Relaxed structures: Hg2ZnTe3

In Hg2ZnTe3, one Hg atom in 8 was replaced by Al, Ag or In. All runs used one cell of 24 atoms, in which the atoms and the lattice relaxed.

Al substituting for Hg in Hg2ZnTe3 (C2), 1 in 8, relaxed in r2SCAN:
24
Lattice="7.2994 4.6247 0.2177 -7.4947 4.9346 0.038 -0.5637 -4.4895 10.2972" pbc="T T T"
Te -3.893 4.972 0.152
Te 3.656 4.599 0.31
Te -0.3 6.896 0.413
Hg -3.182 2.307 1.631
Hg -6.539 4.203 1.832
Hg 1 3.918 1.945
Al -2.386 6.065 2.047
Te 1.569 1.231 3.559
Te -2.051 3.934 3.628
Te 5.194 3.221 3.669
Te 1.622 5.846 3.806
Zn -4.052 4.795 5.111
Zn -0.459 6.8 5.229
Zn 3.303 4.282 5.311
Zn 0.165 1.189 5.809
Te 1.409 -1.182 6.434
Te -2.368 1.265 6.538
Te 1.283 3.439 6.844
Te 5.091 1.089 6.87
Hg -1.868 -0.462 8.556
Hg 2.272 1.795 8.695
Hg -1.973 4.134 8.837
Hg 2.008 -2.218 9.008
Te -0.745 -2.167 10.324

Al substituting for Hg in Hg2ZnTe3 (C2), 1 in 8, relaxed in PBE:
24
Lattice="7.3635 4.6929 0.2432 -7.6042 5.0735 0.1025 -0.5764 -4.4882 10.324" pbc="T T T"
Te -3.951 5.152 0.197
Te 3.688 4.724 0.39
Te -0.351 7.075 0.518
Hg -3.255 2.442 1.686
Hg -6.644 4.338 1.916
Hg 0.97 4.056 2.001
Al -2.465 6.228 2.137
Te 1.612 1.267 3.552
Te 5.237 3.263 3.691
Te -2.084 4.085 3.708
Te 1.625 5.978 3.885
Zn -4.112 4.945 5.194
Zn -0.492 6.93 5.306
Zn 3.351 4.332 5.372
Zn 0.181 1.148 5.817
Te 1.437 -1.217 6.427
Te -2.383 1.329 6.504
Te 1.266 3.474 6.828
Te 5.128 1.15 6.896
Hg -1.968 -0.277 8.668
Hg 2.268 1.879 8.743
Hg -2.065 4.365 8.995
Hg 1.948 -2.101 9.123
Te -0.805 -2.045 10.4

Ag substituting for Hg in Hg2ZnTe3 (C2), 1 in 8, relaxed in r2SCAN:
24
Lattice="7.3304 4.74 0.1399 -7.3686 4.7996 -0.0369 -0.6414 -4.6585 10.1907" pbc="T T T"
Te -3.716 4.591 0.021
Te -0.022 2.22 0.058
Te 3.635 4.578 0.129
Te -0.136 6.984 0.187
Hg -6.316 4.036 1.746
Hg -2.605 1.557 1.809
Hg 1.033 3.996 1.838
Ag -2.517 6.285 1.768
Te 1.704 1.15 3.599
Te 5.287 3.449 3.65
Te -2.033 3.538 3.589
Te 1.635 5.891 3.695
Zn -0.307 2.047 5.102
Zn -4.013 4.45 5.12
Zn 3.38 4.406 5.202
Zn -0.368 6.887 5.152
Te 1.34 -1.233 6.633
Te -2.326 1.191 6.619
Te 5.018 1.135 6.7
Te 1.318 3.54 6.672
Hg -5.368 1.665 8.408
Hg -1.78 -0.699 8.486
Hg -1.756 4.034 8.499
Hg 2 1.731 8.565

Ag substituting for Hg in Hg2ZnTe3 (C2), 1 in 8, relaxed in PBE:
24
Lattice="7.4478 4.7886 0.1605 -7.4794 4.8378 -0.0508 -0.6311 -4.6944 10.2058" pbc="T T T"
Te -3.762 4.641 0.027
Te -0.017 2.238 0.058
Te 3.699 4.619 0.141
Te -0.13 7.048 0.194
Hg -6.384 4.067 1.734
Hg -2.605 1.555 1.808
Hg 1.085 4.022 1.845
Ag -2.532 6.342 1.762
Te 1.741 1.173 3.616
Te -2.048 3.577 3.592
Te 5.387 3.479 3.66
Te 1.684 5.949 3.712
Zn -0.298 2.058 5.119
Zn -4.059 4.476 5.123
Zn 3.455 4.429 5.223
Zn -0.352 6.937 5.161
Te 1.363 -1.228 6.638
Te -2.36 1.216 6.619
Te 5.1 1.167 6.711
Te 1.348 3.593 6.686
Hg -5.452 1.688 8.419
Hg -1.816 -0.695 8.51
Hg -1.785 4.08 8.516
Hg 2.017 1.766 8.609

In substituting for Hg in Hg2ZnTe3 (C2), 1 in 8, relaxed in r2SCAN:
24
Lattice="7.3884 4.7742 0.0364 -7.4047 4.7999 -0.028 -0.7336 -4.7794 10.4106" pbc="T T T"
Te -0.049 2.294 0.034
Hg -2.615 1.641 1.716
Hg -6.518 4.019 1.844
Hg 1.006 4.077 1.783
In -2.059 5.851 1.891
Te 5.24 3.388 3.635
Te 1.634 1.105 3.66
Te 1.615 5.885 3.706
Te -2.146 3.389 3.765
Zn -4.151 4.421 5.229
Zn 3.322 4.367 5.216
Zn -0.414 6.846 5.174
Zn -0.301 1.889 5.273
Te 1.25 -1.263 6.738
Te -2.396 1.112 6.691
Te 5.001 1.084 6.723
Te 1.313 3.483 6.74
Hg -5.468 1.672 8.542
Hg 2.096 1.682 8.597
Hg -1.798 4.053 8.606
Hg -1.901 -0.684 8.698
Te -4.565 -0.112 10.36
Te 2.924 -0.131 10.426
Te -0.767 2.262 10.403

In substituting for Hg in Hg2ZnTe3 (C2), 1 in 8, relaxed in PBE:
24
Lattice="7.4998 4.8076 0.0719 -7.531 4.8558 -0.0308 -0.7113 -4.7874 10.4253" pbc="T T T"
Te 3.72 4.69 0.045
Te -0.043 2.324 0.051
Hg -2.593 1.653 1.716
Hg -6.575 4.062 1.841
Hg 1.075 4.105 1.81
In -2.138 5.933 1.92
Te 1.686 1.135 3.675
Te 5.344 3.459 3.683
Te 1.639 5.966 3.737
Te -2.164 3.433 3.792
Zn -4.203 4.472 5.245
Zn -0.424 6.91 5.209
Zn -0.274 1.902 5.299
Zn 3.393 4.422 5.253
Te 1.273 -1.249 6.736
Te -2.418 1.176 6.706
Te 5.08 1.105 6.755
Te 1.344 3.552 6.758
Hg -5.585 1.701 8.539
Hg -1.896 4.073 8.641
Hg 2.131 1.76 8.664
Hg -1.942 -0.625 8.76
Te -4.629 -0.096 10.36
Te -0.74 2.313 10.441
